Relaxed structures: BaSrMg2Si2

In BaSrMg2Si2, a fraction x of the Si atoms was replaced by Ge. Every composition used one cell of 12 atoms with 4 of these sites, and the atoms and the lattice relaxed.

BaSrMg2Si2 (P4mm), relaxed in HSE06:
{"group": "P4mm", "cell": {"a": 4.588, "c": 7.731}, "sites": [["Ba", "1b", 0.5, 0.5, 0.9986], ["Mg", "2c", 0, 0.5, 0.6563], ["Si", "1a", 0, 0, 0.8642], ["Si", "1b", 0.5, 0.5, 0.4448], ["Sr", "1a", 0, 0, 0.3259]]}

Ba2Sr2Mg4Si3Ge (I4mm), relaxed in PBEsol:
{"group": "I4mm", "cell": {"a": 6.437, "c": 15.3}, "sites": [["Ba", "2a", 0, 0, 0.5004], ["Ba", "2a", 0, 0, 0.9999], ["Ge", "2a", 0, 0, 0.2194], ["Mg", "8c", 0.2495, 0.2495, 0.8286], ["Si", "2a", 0, 0, 0.7215], ["Si", "4b", 0, 0.5, 0.434], ["Sr", "4b", 0, 0.5, 0.1612]]}

Ba2Sr2Mg4Si3Ge (I4mm), relaxed in HSE06:
{"group": "I4mm", "cell": {"a": 6.498, "c": 15.493}, "sites": [["Ba", "2a", 0, 0, 0.4994], ["Ba", "2a", 0, 0, 0.999], ["Ge", "2a", 0, 0, 0.2207], ["Mg", "8c", 0.2493, 0.2493, 0.8285], ["Si", "2a", 0, 0, 0.7228], ["Si", "4b", 0, 0.5, 0.4321], ["Sr", "4b", 0, 0.5, 0.163]]}

BaSrMg2SiGe (Imm2), relaxed in PBEsol:
{"group": "Imm2", "cell": {"a": 6.449, "b": 6.449, "c": 15.317}, "sites": [["Ba", "2a", 0, 0, 0.5005], ["Ba", "2a", 0, 0, 0.9998], ["Ge", "2a", 0, 0, 0.2194], ["Ge", "2b", 0, 0.5, 0.9354], ["Mg", "8e", 0.2499, 0.2512, 0.3283], ["Si", "2a", 0, 0, 0.7215], ["Si", "2b", 0, 0.5, 0.4337], ["Sr", "2b", 0, 0.5, 0.1615], ["Sr", "2b", 0, 0.5, 0.6611]]}

BaSrMg2SiGe (Imm2), relaxed in HSE06:
{"group": "Imm2", "cell": {"a": 6.511, "b": 6.512, "c": 15.512}, "sites": [["Ba", "2a", 0, 0, 0.4995], ["Ba", "2a", 0, 0, 0.999], ["Ge", "2a", 0, 0, 0.2207], ["Ge", "2b", 0, 0.5, 0.9335], ["Mg", "8e", 0.2499, 0.2515, 0.3282], ["Si", "2a", 0, 0, 0.7228], ["Si", "2b", 0, 0.5, 0.4318], ["Sr", "2b", 0, 0.5, 0.1631], ["Sr", "2b", 0, 0.5, 0.663]]}

Ba2Sr2Mg4SiGe3 (I4mm), relaxed in PBEsol:
{"group": "I4mm", "cell": {"a": 6.458, "c": 15.344}, "sites": [["Ba", "4b", 0, 0.5, 0.0001], ["Ge", "2a", 0, 0, 0.9354], ["Ge", "4b", 0, 0.5, 0.2198], ["Mg", "8c", 0.2493, 0.2493, 0.3286], ["Si", "2a", 0, 0, 0.4337], ["Sr", "2a", 0, 0, 0.1615], ["Sr", "2a", 0, 0, 0.6611]]}

Ba2Sr2Mg4SiGe3 (I4mm), relaxed in HSE06:
{"group": "I4mm", "cell": {"a": 6.522, "c": 15.541}, "sites": [["Ba", "4b", 0, 0.5, 0.4991], ["Ge", "2a", 0, 0, 0.9335], ["Ge", "4b", 0, 0.5, 0.2211], ["Mg", "8c", 0.2492, 0.2492, 0.3285], ["Si", "2a", 0, 0, 0.4318], ["Sr", "2a", 0, 0, 0.1631], ["Sr", "2a", 0, 0, 0.663]]}

BaSrMg2Ge2 (P4mm), relaxed in r2SCAN:
{"group": "P4mm", "cell": {"a": 4.618, "c": 7.757}, "sites": [["Ba", "1a", 0, 0, 0.0001], ["Ge", "1a", 0, 0, 0.443], ["Ge", "1b", 0.5, 0.5, 0.8653], ["Mg", "2c", 0, 0.5, 0.6562], ["Sr", "1b", 0.5, 0.5, 0.3253]]}

BaSrMg2Ge2 (P4mm), relaxed in PBEsol:
{"group": "P4mm", "cell": {"a": 4.574, "c": 7.681}, "sites": [["Ba", "1b", 0.5, 0.5, 0.0002], ["Ge", "1a", 0, 0, 0.8702], ["Ge", "1b", 0.5, 0.5, 0.4396], ["Mg", "2c", 0, 0.5, 0.6566], ["Sr", "1a", 0, 0, 0.3228]]}

BaSrMg2Ge2 (P4mm), relaxed in HSE06:
{"group": "P4mm", "cell": {"a": 4.621, "c": 7.78}, "sites": [["Ba", "1b", 0.5, 0.5, 0.9983], ["Ge", "1a", 0, 0, 0.8664], ["Ge", "1b", 0.5, 0.5, 0.4423], ["Mg", "2c", 0, 0.5, 0.6564], ["Sr", "1a", 0, 0, 0.3262]]}
